Relaxed structures: TaOsAgO6

Biaxial strain was applied to TaOsAgO6 in the (0001) plane. Positive strain is tensile. The atoms and the rest of the lattice relaxed, so that the only stress is the imposed one.

TaOsAgO6 (P312), -2% biaxial strain in the (0001) plane, spin-polarized, relaxed in r2SCAN (VASP):
{"group": "P312", "cell": {"a": 5.123, "c": 4.921}, "sites": [["Ag", "1a", 0, 0, 0], ["O", "6l", 0.0058, 0.3695, 0.2775], ["Os", "1d", "1/3", "2/3", 0.5], ["Ta", "1f", "2/3", "1/3", 0.5]]}

TaOsAgO6 (P312), -2% biaxial strain in the (0001) plane, spin-polarized, relaxed in PBEsol (VASP):
{"group": "P312", "cell": {"a": 5.09, "c": 4.886}, "sites": [["Ag", "1a", 0, 0, 0], ["O", "6l", 0.0059, 0.3656, 0.275], ["Os", "1d", "1/3", "2/3", 0.5], ["Ta", "1f", "2/3", "1/3", 0.5]]}

TaOsAgO6 (P312), -1% biaxial strain in the (0001) plane, spin-polarized, relaxed in r2SCAN (VASP):
{"group": "P312", "cell": {"a": 5.176, "c": 4.861}, "sites": [["Ag", "1a", 0, 0, 0], ["O", "6l", 0.006, 0.3723, 0.2769], ["Os", "1d", "1/3", "2/3", 0.5], ["Ta", "1f", "2/3", "1/3", 0.5]]}

TaOsAgO6 (P312), -1% biaxial strain in the (0001) plane, spin-polarized, relaxed in PBEsol (VASP):
{"group": "P312", "cell": {"a": 5.141, "c": 4.825}, "sites": [["Ag", "1a", 0, 0, 0], ["O", "6l", 0.0061, 0.3686, 0.2745], ["Os", "1d", "1/3", "2/3", 0.5], ["Ta", "1f", "2/3", "1/3", 0.5]]}

TaOsAgO6 (P312), +1% biaxial strain in the (0001) plane, spin-polarized, relaxed in r2SCAN (VASP):
{"group": "P312", "cell": {"a": 5.28, "c": 4.752}, "sites": [["Ag", "1a", 0, 0, 0], ["O", "6l", 0.0063, 0.3771, 0.2762], ["Os", "1d", "1/3", "2/3", 0.5], ["Ta", "1f", "2/3", "1/3", 0.5]]}

TaOsAgO6 (P312), +1% biaxial strain in the (0001) plane, spin-polarized, relaxed in PBEsol (VASP):
{"group": "P312", "cell": {"a": 5.245, "c": 4.711}, "sites": [["Ag", "1a", 0, 0, 0], ["O", "6l", 0.0066, 0.3741, 0.2738], ["Os", "1d", "1/3", "2/3", 0.5], ["Ta", "1f", "2/3", "1/3", 0.5]]}

TaOsAgO6 (P312), +2% biaxial strain in the (0001) plane, spin-polarized, relaxed in r2SCAN (VASP):
{"group": "P312", "cell": {"a": 5.333, "c": 4.703}, "sites": [["Ag", "1a", 0, 0, 0], ["O", "6l", 0.0065, 0.3791, 0.2761], ["Os", "1d", "1/3", "2/3", 0.5], ["Ta", "1f", "2/3", "1/3", 0.5]]}

TaOsAgO6 (P312), +2% biaxial strain in the (0001) plane, spin-polarized, relaxed in PBEsol (VASP):
{"group": "P312", "cell": {"a": 5.297, "c": 4.659}, "sites": [["Ag", "1a", 0, 0, 0], ["O", "6l", 0.0069, 0.3765, 0.2737], ["Os", "1d", "1/3", "2/3", 0.5], ["Ta", "1f", "2/3", "1/3", 0.5]]}

TaOsAgO6 (P312), +2% biaxial strain in the (0001) plane, other dimensions held, spin-polarized, relaxed in r2SCAN (VASP):
{"group": "P312", "cell": {"a": 5.333, "c": 4.804}, "sites": [["Ag", "1a", 0, 0, 0], ["O", "6l", 0.0067, 0.3802, 0.2798], ["Os", "1d", "1/3", "2/3", 0.5], ["Ta", "1f", "2/3", "1/3", 0.5]]}

TaOsAgO6 (P312), +2% biaxial strain in the (0001) plane, other dimensions held, spin-polarized, relaxed in PBEsol (VASP):
{"group": "P312", "cell": {"a": 5.297, "c": 4.767}, "sites": [["Ag", "1a", 0, 0, 0], ["O", "6l", 0.007, 0.3773, 0.2779], ["Os", "1d", "1/3", "2/3", 0.5], ["Ta", "1f", "2/3", "1/3", 0.5]]}
